Relaxed structures: K3Cu3P2

One point defect at a time was put into K3Cu3P2: Cu vacancy; He interstitial. The perfect cell has 32 atoms. Its lattice was held, and the atoms relaxed.

K3Cu3P2 (R-3m), relaxed in r2SCAN (VASP):
{"group": "R-3m", "cell": {"a": 5.673, "c": 19.931}, "sites": [["Cu", "9d", 0, 0.5, 0.5], ["K", "3a", 0, 0, 0], ["K", "6c", 0, 0, 0.4082], ["P", "6c", 0, 0, 0.243]]}

A neutral Cu vacancy in K3Cu3P2 (R-3m), 32-atom cell, spin-polarized, relaxed in r2SCAN (VASP):
{"group": "C2/m", "cell": {"a": 14.814, "b": 11.346, "c": 9.33, "beta": 109.16}, "sites": [["Cu", "2a", 0, 0, 0], ["Cu", "4f", 0.25, 0.25, 0.5], ["Cu", "8j", 0.1244, 0.1252, 0.2473], ["Cu", "8j", 0.1311, 0.3738, 0.2716], ["K", "4h", 0, 0.2531, 0.5], ["K", "4i", 0.1562, 0, 0.5873], ["K", "4i", 0.1606, 0.5, 0.6076], ["K", "4i", 0.2381, 0, 0.9855], ["K", "8j", 0.0877, 0.2636, 0.9107], ["P", "4i", 0.0063, 0, 0.2415], ["P", "4i", 0.0171, 0.5, 0.2617], ["P", "8j", 0.2439, 0.2492, 0.2561]]}

A neutral Cu vacancy in K3Cu3P2 (R-3m), 32-atom cell, spin-polarized, relaxed in PBEsol (VASP):
{"group": "C2/m", "cell": {"a": 14.723, "b": 11.225, "c": 9.257, "beta": 109.45}, "sites": [["Cu", "2a", 0, 0, 0], ["Cu", "4f", 0.25, 0.25, 0.5], ["Cu", "8j", 0.1243, 0.1251, 0.2473], ["Cu", "8j", 0.1308, 0.374, 0.2716], ["K", "4h", 0, 0.254, 0.5], ["K", "4i", 0.1562, 0, 0.587], ["K", "4i", 0.1612, 0.5, 0.6073], ["K", "4i", 0.2378, 0, 0.9859], ["K", "8j", 0.0878, 0.2635, 0.9108], ["P", "4i", 0.0051, 0, 0.2425], ["P", "4i", 0.0154, 0.5, 0.2616], ["P", "8j", 0.2446, 0.2495, 0.2549]]}

A neutral He interstitial in K3Cu3P2 (R-3m), 32-atom cell, relaxed in r2SCAN (VASP):
33
Lattice="-5.6729 -3.2753 6.6436 5.6729 -3.2753 6.6436 0 6.5506 6.6436" pbc="T T T"
Cu 0.047 -1.526 3.324
P -0.034 0.091 4.861
K -2.805 -1.714 5.043
K 2.823 -1.563 5.143
K 0.016 3.335 5.141
K 0.052 -3.221 6.611
K -0.006 0.099 8.127
P -2.852 -1.661 8.403
P 2.79 -1.589 8.45
P 0.086 3.404 8.451
Cu 1.382 -2.463 9.933
Cu -1.419 -2.449 9.932
Cu -2.827 -0.029 9.929
Cu 2.85 0.078 9.949
Cu -4.179 2.444 9.873
Cu -1.358 2.51 9.909
Cu 1.498 2.597 9.931
Cu -4.272 -2.433 9.953
Cu 4.202 -2.397 9.987
P -2.772 1.629 11.411
P 2.905 1.773 11.407
P -0.02 -3.3 11.457
K 0.084 0.048 11.729
K 0.024 -6.511 13.248
He 3.692 -0.184 13.244
K 2.539 -2.129 13.254
K -2.816 -1.562 13.251
K -2.766 1.668 14.718
K 2.884 1.68 14.711
K -0.089 -3.291 14.818
P 0.094 0.017 14.998
Cu -1.347 -0.722 16.535
Cu 0.028 1.635 16.55

A neutral He interstitial in K3Cu3P2 (R-3m), 32-atom cell, relaxed in PBEsol (VASP):
33
Lattice="-5.6126 -3.2404 6.6097 5.6126 -3.2404 6.6097 0 6.4809 6.6097" pbc="T T T"
Cu 0.043 -1.522 3.306
P -0.033 0.083 4.853
K -2.78 -1.702 5.013
K 2.797 -1.546 5.11
K 0.019 3.295 5.105
K 0.047 -3.184 6.578
K -0.002 0.093 8.086
P -2.82 -1.644 8.339
P 2.766 -1.569 8.382
P 0.081 3.359 8.382
Cu -4.137 2.418 9.824
Cu -4.226 -2.409 9.9
Cu -1.4 -2.421 9.881
Cu 1.374 -2.429 9.885
Cu 4.159 -2.373 9.933
Cu -2.793 -0.027 9.875
Cu 2.82 0.08 9.897
Cu -1.346 2.478 9.858
Cu 1.48 2.564 9.878
P -0.015 -3.259 11.421
P -2.745 1.61 11.375
P 2.871 1.755 11.375
K 0.082 0.049 11.671
K 0.018 -6.44 13.187
K 2.528 -2.104 13.185
K -2.782 -1.548 13.181
He 3.651 -0.162 13.179
K -2.741 1.649 14.647
K -0.085 -3.252 14.746
K 2.845 1.666 14.651
P 0.089 0.02 14.904
Cu -1.336 -0.717 16.452
Cu 0.027 1.623 16.467
